Trigonal TlSnBr3 from first principles

The starting structure is a calculated one from the Alexandria database (agm002139089).

The geometry is from PBEsol (our DFT code, 420 eV cutoff) under symmetry constraints. Single-point runs followed with the hybrid HSE06 (our DFT code). Values from the machine-learned potential SevenNet-0 and r2SCAN (our DFT code) follow a separate relaxation.

Computing times, on virtual CPUs of a shared AMD EPYC server
Method | k-points | One run
PBEsol (our DFT code) | 4×4×4 | 35 s on 1 CPU
r2SCAN (our DFT code) | 4×4×4 | 34 s on 1 CPU
HLE17 (VASP) | 4×4×4 | not given
DD-RSH-CAM (VASP) | 2×2×2 | not given
HSE06 (our DFT code) | 2×2×2 | 45 s on 1 CPU
SevenNet-0 | n/a | under 1 s on 1 CPU
One run is the wall time to compute the 10-atom cell from scratch, at fixed geometry with those k-points, plus any analysis of its bands, orbitals and charges, which differs between methods. One run of DD-RSH-CAM (VASP) leaves out the run for its permittivity.

Spin-orbit coupling is left out of the properties listed below, though the crystal holds Tl. The formation energy's elemental references include the Br2 molecule.

{"space_group": "R3c (No. 161, hexagonal axes)", "abc_angstrom": [7.938, 7.938, 19.897], "angles": [90, 90, 120], "sites": [["Br", "18b", 0.3114, 0.2539, 0.1216], ["Sn", "6a", 0, 0, 0.21], ["Tl", "6a", 0, 0, 0.0011]]}

Tl has 6 Br at 3.31 to 3.32 Å; Sn has 6 Br at 2.88 to 3.00 Å.

At 0 K, PBEsol finds no imaginary vibration at the zone centre, though SevenNet-0 finds it unstable, with imaginary vibration at the zone centre (down to 33i cm⁻¹).

Property | PBEsol | HSE06 | SevenNet-0 | r2SCAN
Band gap (eV) | 1.33 | 1.93 | n/a | 2.83
Formation energy (eV/atom) | −0.900 | n/a | −0.946 | −0.995
Volume per atom (Å³) | 36.19 | n/a | 38.58 | 38.32
Mean static permittivity | 39.1 | n/a | n/a | 14.4
Bulk modulus (GPa) | 18 | n/a | n/a | 7
Harmonic-mean electron mass (m_e) | 0.449 | n/a | n/a | 0.634
Harmonic-mean hole mass (m_e) | 0.24 | n/a | n/a | 0.66

In PBEsol the gap is direct; the valence edge is mainly Br p and Sn s; the conduction edge is mainly Sn p.